Relaxed structures: Co3Al

In Co3Al, a fraction x of the Al atoms was replaced by Ga. Every composition used one cell of 12 atoms with 3 of these sites, and the atoms and the lattice relaxed.

Co3Al (I4/mmm), spin-polarized, relaxed in SOGGA (VASP):
{"group": "I4/mmm", "cell": {"a": 3.944, "c": 5.598}, "sites": [["Al", "2b", 0, 0, 0.5], ["Co", "2a", 0, 0, 0], ["Co", "4d", 0, 0.5, 0.25]]}

Co9Al2Ga (Immm), spin-polarized, relaxed in SOGGA (VASP):
{"group": "Immm", "cell": {"a": 3.945, "b": 5.601, "c": 11.838}, "sites": [["Al", "4i", 0, 0, 0.1659], ["Co", "2b", 0, 0.5, 0.5], ["Co", "4g", 0, 0.252, 0], ["Co", "4j", 0, 0.5, 0.1696], ["Co", "8l", 0, 0.2489, 0.3337], ["Ga", "2c", 0, 0, 0.5]]}

Co9Al2Ga (Immm), spin-polarized, relaxed in r2SCAN (our DFT code):
{"group": "Immm", "cell": {"a": 4.008, "b": 5.649, "c": 12.035}, "sites": [["Al", "4i", 0, 0, 0.1675], ["Co", "2b", 0, 0.5, 0.5], ["Co", "4g", 0, 0.2492, 0], ["Co", "4j", 0, 0.5, 0.1688], ["Co", "8l", 0, 0.2501, 0.3337], ["Ga", "2c", 0, 0, 0.5]]}

Co9AlGa2 (Immm), spin-polarized, relaxed in r2SCAN (our DFT code):
{"group": "Immm", "cell": {"a": 4.013, "b": 5.66, "c": 12.046}, "sites": [["Al", "2d", 0, 0.5, 0], ["Co", "2a", 0, 0, 0], ["Co", "4h", 0, 0.2488, 0.5], ["Co", "4i", 0, 0, 0.335], ["Co", "8l", 0, 0.251, 0.1672], ["Ga", "4j", 0, 0.5, 0.3347]]}

Co3Ga (I4/mmm), spin-polarized, relaxed in PBEsol (our DFT code):
{"group": "I4/mmm", "cell": {"a": 3.966, "c": 5.615}, "sites": [["Co", "2a", 0, 0, 0], ["Co", "4d", 0, 0.5, 0.25], ["Ga", "2b", 0, 0, 0.5]]}

Co3Ga (I4/mmm), spin-polarized, relaxed in SOGGA (VASP):
{"group": "I4/mmm", "cell": {"a": 3.952, "c": 5.596}, "sites": [["Co", "2a", 0, 0, 0], ["Co", "4d", 0, 0.5, 0.25], ["Ga", "2b", 0, 0, 0.5]]}
